Relaxed structures: HfRu

In HfRu, every Ru atom was replaced by Co, Os or Pt. Each began in the structure of HfRu, and the atoms and the lattice relaxed within its symmetry.

HfPt (Pm-3m), held on the lattice of HfRu, relaxed in PBEsol (VASP):
{"group": "Pm-3m", "cell": {"a": 3.203}, "sites": [["Hf", "1a", 0, 0, 0], ["Pt", "1b", 0.5, 0.5, 0.5]]}
